Computed properties of Mg4GeS5 (I4)

Mg4GeS5 was modelled from Ca4GeS5 (I4) by replacing Ca by Mg.

PBEsol: plane-wave DFT (our DFT code), gave the structure
HSE06: hybrid DFT (VASP), at the PBEsol geometry
PET-MAD-S 1.6: machine-learned potential, relaxed for itself
r2SCAN: meta-GGA DFT (our DFT code), relaxed for itself

Computing times, on virtual CPUs of a shared AMD EPYC server
Method | k-points | One run
PBEsol (our DFT code) | 6×6×6 | 45 s on 1 CPU
r2SCAN (our DFT code) | 6×6×6 | 39 s on 1 CPU
HSE06 (VASP) | 3×3×3 | not given
PET-MAD-S 1.6 | n/a | under 1 s on 1 CPU
One run is the wall time to compute the 10-atom cell from scratch, at fixed geometry with those k-points, plus any analysis of its bands, orbitals and charges, which differs between methods. Semilocal runs correct the energies, forces and stresses of HSE06 (VASP) for a coarse k-mesh, and a single run's time leaves them out.

The relaxed crystal lies within 0.1 Å of the higher symmetry I4/m. In a test of crystals so near a higher symmetry, about one in twenty had stopped over 1 meV per atom short of its minimum. The formation energy's elemental references include the S8 molecule. The HSE06 k-mesh is coarse, which can put its gap about 0.05 eV off.

The crystal is tetragonal (I4). Its primitive cell in extended XYZ format, in Å:
10
Lattice="-4.1291 4.1291 2.6195 4.1291 -4.1291 2.6195 4.1291 4.1291 -2.6195" pbc="T T T"
S 0 0 5.208
S 2.521 0.846 2.615
S 4.976 1.608 -0.005
S 1.608 3.283 -0.005
S -0.846 2.521 2.615
Mg 2.478 0.85 -0.003
Mg 0.85 5.78 -0.003
Mg 1.651 3.279 2.616
Mg 3.279 -1.651 2.616
Ge 0 0 2.633

Mg has 6 S at 2.58 to 2.62 Å; Ge has 6 S at 2.58 to 2.66 Å.

Property | PBEsol | HSE06 | PET-MAD-S 1.6 | r2SCAN
Band gap (eV) | 1.30 | 1.78 | n/a | 1.88
Formation energy (eV/atom) | −1.236 | n/a | −1.389 | −1.365
Volume per atom (Å³) | 17.86 | n/a | 18.36 | 18.22
Mean static permittivity | 60.8 | n/a | n/a | 32.9
Bulk modulus (GPa) | 76 | n/a | 73 | 73
Harmonic-mean electron mass (m_e) | 0.180 | 0.175 | n/a | n/a

In PBEsol the gap is indirect; the valence edge is mainly S p and Ge s; the conduction edge is mainly Ge p.

At 0 K, PBEsol finds no imaginary vibration at the zone centre.